Relaxed structures: TaRuNi4

In TaRuNi4, one Ru atom in 4 was replaced by Co or Rh. All runs used one cell of 24 atoms, in which the atoms and the lattice relaxed.

Co substituting for Ru in TaRuNi4 (F-43m), 1 in 4, spin-polarized, relaxed in r2SCAN (VASP):
{"group": "P-43m", "cell": {"a": 6.588}, "sites": [["Co", "1a", 0, 0, 0], ["Ni", "4e", 0.3739, 0.3739, 0.3739], ["Ni", "12i", 0.125, 0.125, 0.3729], ["Ru", "3c", 0, 0.5, 0.5], ["Ta", "4e", 0.2517, 0.2517, 0.7483]]}

Co substituting for Ru in TaRuNi4 (F-43m), 1 in 4, spin-polarized, relaxed in PBEsol (VASP):
{"group": "P-43m", "cell": {"a": 6.554}, "sites": [["Co", "1a", 0, 0, 0], ["Ni", "4e", 0.3739, 0.3739, 0.3739], ["Ni", "12i", 0.125, 0.125, 0.373], ["Ru", "3c", 0, 0.5, 0.5], ["Ta", "4e", 0.2505, 0.2505, 0.7495]]}

Rh substituting for Ru in TaRuNi4 (F-43m), 1 in 4, spin-polarized, relaxed in r2SCAN (VASP):
{"group": "P-43m", "cell": {"a": 6.599}, "sites": [["Ni", "4e", 0.3742, 0.3742, 0.3742], ["Ni", "12i", 0.1261, 0.1261, 0.3747], ["Rh", "1a", 0, 0, 0], ["Ru", "3c", 0, 0.5, 0.5], ["Ta", "4e", 0.2503, 0.2503, 0.7497]]}

Rh substituting for Ru in TaRuNi4 (F-43m), 1 in 4, spin-polarized, relaxed in PBEsol (VASP):
{"group": "P-43m", "cell": {"a": 6.566}, "sites": [["Ni", "4e", 0.3744, 0.3744, 0.3744], ["Ni", "12i", 0.126, 0.126, 0.3753], ["Rh", "1a", 0, 0, 0], ["Ru", "3c", 0, 0.5, 0.5], ["Ta", "4e", 0.2501, 0.2501, 0.7499]]}
